Relaxed structures: CoTiRhSe4

Films of CoTiRhSe4 with (010) faces were cut to different thicknesses. Each has the bulk's composition, and bare surfaces. Indices refer to the conventional cell of the ordered crystal (Cm). The in-plane lattice was held at the bulk's, and all atoms relaxed.

CoTiRhSe4 (Cm), spin-polarized, relaxed in PBEsol:
{"group": "Cm", "cell": {"a": 12.518, "b": 3.498, "c": 6.061, "beta": 116.17}, "sites": [["Co", "2a", 0.0069, 0, 0.9989], ["Rh", "2a", 0.28, 0, 0.314], ["Se", "2a", 0.1153, 0, 0.4332], ["Se", "2a", 0.1462, 0.5, 0.9871], ["Se", "2a", 0.3796, 0, 0.025], ["Se", "2a", 0.4181, 0.5, 0.5686], ["Ti", "2a", 0.2569, 0.5, 0.6877]]}

The (010) surface of CoTiRhSe4 (Cm), 3.5 Å film, spin-polarized, relaxed in r2SCAN:
14
Lattice="11.7636 0.3085 0 -0.1355 6.0918 0 0 0 14.7496" pbc="T T F"
Se 4.112 4.548 6.101
Se 10.005 4.805 6.112
Se 1.295 1.424 6.228
Se 7.185 1.699 6.214
Rh 2.734 3.042 7.373
Co 5.523 3.115 7.368
Ti 8.645 3.198 7.372
Ti 2.696 6.09 7.377
Rh 8.548 6.242 7.377
Co 11.337 6.315 7.381
Se 1.236 4.591 8.535
Se 7.109 4.624 8.521
Se 4.191 1.605 8.638
Se 10.062 1.656 8.649

The (010) surface of CoTiRhSe4 (Cm), 3.5 Å film, spin-polarized, relaxed in PBEsol:
14
Lattice="11.2466 -0.0038 0 -0.2902 6.054 0 0 0 14.7496" pbc="T T F"
Se 3.973 4.413 6.143
Se 9.461 4.579 6.056
Se 1.106 1.361 6.277
Se 6.683 1.446 6.375
Ti 2.458 5.985 7.322
Co 5.221 2.928 7.371
Rh 2.545 2.957 7.379
Ti 8.226 2.956 7.428
Rh 8.023 5.982 7.371
Co 10.699 5.953 7.379
Se 0.914 4.475 8.375
Se 6.584 4.386 8.473
Se 9.742 1.384 8.606
Se 3.982 1.554 8.694

The (010) surface of CoTiRhSe4 (Cm), 5.2 Å film, spin-polarized, relaxed in r2SCAN:
21
Lattice="11.7636 0.3085 0 -0.1355 6.0918 0 0 0 16.4993" pbc="T T F"
Se 7.331 1.733 6.099
Se 3.979 4.566 6.073
Se 9.933 5.702 6.502
Se 1.472 0.566 6.606
Rh 2.716 2.622 6.879
Ti 8.484 3.715 6.878
Co 5.577 3.131 7.003
Rh 8.561 0.683 8.25
Se 4.378 1.517 8.25
Se 10.149 2.526 8.25
Se 0.972 3.641 8.25
Se 6.762 4.875 8.25
Ti 2.85 5.235 8.25
Co -0.108 5.837 8.25
Co 5.577 3.131 9.497
Rh 2.716 2.622 9.62
Ti 8.484 3.715 9.622
Se 1.472 0.566 9.894
Se 9.933 5.702 9.997
Se 7.331 1.733 10.4
Se 3.979 4.566 10.426

The (010) surface of CoTiRhSe4 (Cm), 5.2 Å film, spin-polarized, relaxed in PBEsol:
21
Lattice="11.2466 -0.0038 0 -0.2902 6.054 0 0 0 16.4993" pbc="T T F"
Se 6.732 1.307 6.228
Se 3.811 4.653 6.158
Se 1.366 0.659 6.528
Se 9.301 5.308 6.527
Co 5.255 3.013 6.802
Rh 2.611 2.705 6.901
Ti 8.139 3.149 6.942
Rh 7.99 0.348 8.25
Se 4.279 1.62 8.25
Se 9.858 1.946 8.25
Se 0.787 3.714 8.25
Se 6.332 4.347 8.25
Ti 2.479 5.48 8.25
Co -0.282 5.905 8.25
Rh 2.611 2.705 9.598
Ti 8.139 3.149 9.557
Co 5.255 3.013 9.697
Se 1.366 0.659 9.971
Se 9.301 5.308 9.972
Se 6.732 1.307 10.271
Se 3.811 4.653 10.341

The (010) surface of CoTiRhSe4 (Cm), 7.0 Å film, spin-polarized, relaxed in r2SCAN:
28
Lattice="11.7636 0.3085 0 -0.1355 6.0918 0 0 0 18.2489" pbc="T T F"
Se 7.215 1.445 6.141
Se 4.285 4.91 6.134
Se 1.57 1.038 6.157
Se 9.828 5.311 6.308
Rh 2.741 3.125 6.672
Co 5.56 3.012 6.864
Ti 8.549 3.329 6.945
Co -0.031 6.079 7.723
Ti 2.704 5.753 7.831
Rh 8.496 0.25 8.13
Se 1.033 3.934 8.183
Se 10.114 2.133 8.284
Se 4.001 1.995 8.357
Se 6.983 4.239 8.475
Se 1.169 1.038 9.774
Se 9.815 5.195 9.892
Se 4.165 5.024 9.965
Se 6.983 1.043 10.066
Rh 2.547 3.142 10.119
Ti 8.653 2.861 10.418
Co 5.919 3.188 10.526
Ti 2.734 0.128 11.304
Co 11.374 6.212 11.385
Rh 8.69 0.233 11.577
Se 4.014 2.111 11.941
Se 10.234 2.018 12.115
Se 7.384 4.238 12.092
Se 1.265 4.337 12.108

The (010) surface of CoTiRhSe4 (Cm), 7.0 Å film, spin-polarized, relaxed in PBEsol:
28
Lattice="11.2466 -0.0038 0 -0.2902 6.054 0 0 0 18.2489" pbc="T T F"
Se 6.681 1.281 6.161
Se 3.949 4.624 6.187
Se 1.274 0.88 6.336
Se 9.349 5.146 6.366
Co 5.259 2.917 6.919
Rh 2.597 2.808 7.025
Ti 8.129 3.052 6.976
Ti 2.507 5.799 7.851
Rh 7.991 0.12 7.981
Co 10.873 5.985 8.068
Se 9.727 1.874 8.285
Se 0.896 3.942 8.298
Se 6.541 4.03 8.414
Se 4.134 1.848 8.53
Se 9.612 4.873 9.719
Se 1.063 1.005 9.835
Se 6.664 0.913 9.951
Se 3.959 4.903 9.964
Co 5.394 2.96 10.181
Rh 2.223 3.148 10.268
Ti 8.275 2.77 10.398
Rh 8.075 5.833 11.224
Ti 2.65 0.027 11.273
Co 10.737 5.942 11.33
Se 3.871 2.121 11.883
Se 6.752 3.905 11.912
Se 9.717 1.595 12.062
Se 0.913 4.31 12.087

The (010) surface of CoTiRhSe4 (Cm), 8.7 Å film, spin-polarized, relaxed in r2SCAN:
35
Lattice="11.7636 0.3085 0 -0.1355 6.0918 0 0 0 19.9985" pbc="T T F"
Se 7.258 1.506 6.051
Se 4.198 4.903 6.143
Se 1.556 0.96 6.31
Se 9.906 5.407 6.353
Rh 2.708 3.095 6.701
Co 5.54 3.023 6.775
Ti 8.662 3.347 6.819
Ti 2.676 5.642 7.99
Co -0.002 6.059 7.982
Rh 8.502 0.426 8.113
Se 10.249 2.192 8.22
Se 0.947 3.838 8.178
Se 7.029 4.369 8.232
Se 4.045 1.928 8.296
Se 1.356 0.773 9.999
Se 6.963 1.136 9.999
Ti 8.618 2.949 9.999
Rh 2.513 3.057 9.999
Co 5.829 3.266 9.999
Se 4.115 4.966 9.999
Se 9.653 5.401 9.999
Se 4.045 1.928 11.703
Se 10.249 2.192 11.779
Se 0.947 3.838 11.82
Se 7.029 4.369 11.767
Rh 8.502 0.426 11.886
Ti 2.676 5.642 12.008
Co -0.002 6.059 12.017
Co 5.54 3.023 13.223
Ti 8.662 3.347 13.179
Rh 2.708 3.095 13.298
Se 9.906 5.407 13.645
Se 1.556 0.96 13.689
Se 7.258 1.506 13.947
Se 4.198 4.903 13.856

The (010) surface of CoTiRhSe4 (Cm), 8.7 Å film, spin-polarized, relaxed in PBEsol:
35
Lattice="11.2466 -0.0038 0 -0.2902 6.054 0 0 0 19.9985" pbc="T T F"
Se 6.725 1.289 6.157
Se 3.937 4.657 6.241
Se 1.343 0.864 6.498
Se 9.373 5.27 6.456
Ti 8.18 3.068 6.884
Co 5.29 2.95 6.965
Rh 2.603 2.897 7.167
Rh 8.078 0.3 8.086
Ti 2.423 5.568 8.059
Se 9.849 1.987 8.238
Se 0.642 3.875 8.226
Co 10.926 6.004 8.205
Se 4.176 1.62 8.304
Se 6.662 4.107 8.379
Se 1.269 0.801 9.999
Se 6.596 0.885 9.999
Ti 8.219 2.685 9.999
Co 5.173 2.8 9.999
Rh 2.124 3.167 9.999
Se 3.91 4.797 9.999
Se 9.325 5.206 9.999
Se 6.662 4.107 11.619
Se 4.176 1.62 11.695
Se 9.849 1.987 11.761
Se 0.642 3.875 11.773
Co 10.926 6.004 11.793
Rh 8.078 0.3 11.912
Ti 2.423 5.568 11.939
Rh 2.603 2.897 12.832
Co 5.29 2.95 13.033
Ti 8.18 3.068 13.115
Se 1.343 0.864 13.5
Se 9.373 5.27 13.542
Se 6.725 1.289 13.842
Se 3.937 4.657 13.757
